Relaxed structures: Hf3Zr3CoBi2

Biaxial strain was applied to Hf3Zr3CoBi2 in the (0001) plane. Positive strain is tensile. Indices refer to the conventional cell of the ordered crystal (P-62m). The atoms and the rest of the lattice relaxed, so that the only stress is the imposed one.

Hf3Zr3CoBi2 (P-62m), relaxed in PBEsol (VASP):
{"group": "P-62m", "cell": {"a": 7.797, "c": 3.595}, "sites": [["Bi", "2c", "1/3", "2/3", 0], ["Co", "1b", 0, 0, 0.5], ["Hf", "3f", 0, 0.2329, 0], ["Zr", "3g", 0, 0.6075, 0.5]]}

Hf3Zr3CoBi2 (P-62m), -1% biaxial strain in the (0001) plane, relaxed in r2SCAN (VASP):
{"group": "P-62m", "cell": {"a": 7.765, "c": 3.683}, "sites": [["Bi", "2c", "1/3", "2/3", 0], ["Co", "1b", 0, 0, 0.5], ["Hf", "3f", 0, 0.2312, 0], ["Zr", "3g", 0, 0.6067, 0.5]]}

Hf3Zr3CoBi2 (P-62m), -1% biaxial strain in the (0001) plane, relaxed in PBEsol (VASP):
{"group": "P-62m", "cell": {"a": 7.719, "c": 3.629}, "sites": [["Bi", "2c", "1/3", "2/3", 0], ["Co", "1b", 0, 0, 0.5], ["Hf", "3f", 0, 0.2328, 0], ["Zr", "3g", 0, 0.6069, 0.5]]}

Hf3Zr3CoBi2 (P-62m), -0.5% biaxial strain in the (0001) plane, relaxed in r2SCAN (VASP):
{"group": "P-62m", "cell": {"a": 7.804, "c": 3.664}, "sites": [["Bi", "2c", "1/3", "2/3", 0], ["Co", "1b", 0, 0, 0.5], ["Hf", "3f", 0, 0.2313, 0], ["Zr", "3g", 0, 0.6069, 0.5]]}

Hf3Zr3CoBi2 (P-62m), -0.5% biaxial strain in the (0001) plane, relaxed in PBEsol (VASP):
{"group": "P-62m", "cell": {"a": 7.758, "c": 3.611}, "sites": [["Bi", "2c", "1/3", "2/3", 0], ["Co", "1b", 0, 0, 0.5], ["Hf", "3f", 0, 0.2329, 0], ["Zr", "3g", 0, 0.6072, 0.5]]}

Hf3Zr3CoBi2 (P-62m), +0.5% biaxial strain in the (0001) plane, relaxed in r2SCAN (VASP):
{"group": "P-62m", "cell": {"a": 7.882, "c": 3.63}, "sites": [["Bi", "2c", "1/3", "2/3", 0], ["Co", "1b", 0, 0, 0.5], ["Hf", "3f", 0, 0.2315, 0], ["Zr", "3g", 0, 0.6072, 0.5]]}

Hf3Zr3CoBi2 (P-62m), +0.5% biaxial strain in the (0001) plane, relaxed in PBEsol (VASP):
{"group": "P-62m", "cell": {"a": 7.836, "c": 3.58}, "sites": [["Bi", "2c", "1/3", "2/3", 0], ["Co", "1b", 0, 0, 0.5], ["Hf", "3f", 0, 0.2329, 0], ["Zr", "3g", 0, 0.6078, 0.5]]}

Hf3Zr3CoBi2 (P-62m), +1% biaxial strain in the (0001) plane, relaxed in r2SCAN (VASP):
{"group": "P-62m", "cell": {"a": 7.921, "c": 3.616}, "sites": [["Bi", "2c", "1/3", "2/3", 0], ["Co", "1b", 0, 0, 0.5], ["Hf", "3f", 0, 0.2314, 0], ["Zr", "3g", 0, 0.6074, 0.5]]}

Hf3Zr3CoBi2 (P-62m), +1% biaxial strain in the (0001) plane, relaxed in PBEsol (VASP):
{"group": "P-62m", "cell": {"a": 7.875, "c": 3.566}, "sites": [["Bi", "2c", "1/3", "2/3", 0], ["Co", "1b", 0, 0, 0.5], ["Hf", "3f", 0, 0.2328, 0], ["Zr", "3g", 0, 0.6081, 0.5]]}

Hf3Zr3CoBi2 (P-62m), +1% biaxial strain in the (0001) plane, other dimensions held, relaxed in r2SCAN (VASP):
{"group": "P-62m", "cell": {"a": 7.921, "c": 3.647}, "sites": [["Bi", "2c", "1/3", "2/3", 0], ["Co", "1b", 0, 0, 0.5], ["Hf", "3f", 0, 0.2307, 0], ["Zr", "3g", 0, 0.6077, 0.5]]}

Hf3Zr3CoBi2 (P-62m), +1% biaxial strain in the (0001) plane, other dimensions held, relaxed in PBEsol (VASP):
{"group": "P-62m", "cell": {"a": 7.875, "c": 3.595}, "sites": [["Bi", "2c", "1/3", "2/3", 0], ["Co", "1b", 0, 0, 0.5], ["Hf", "3f", 0, 0.2322, 0], ["Zr", "3g", 0, 0.6083, 0.5]]}
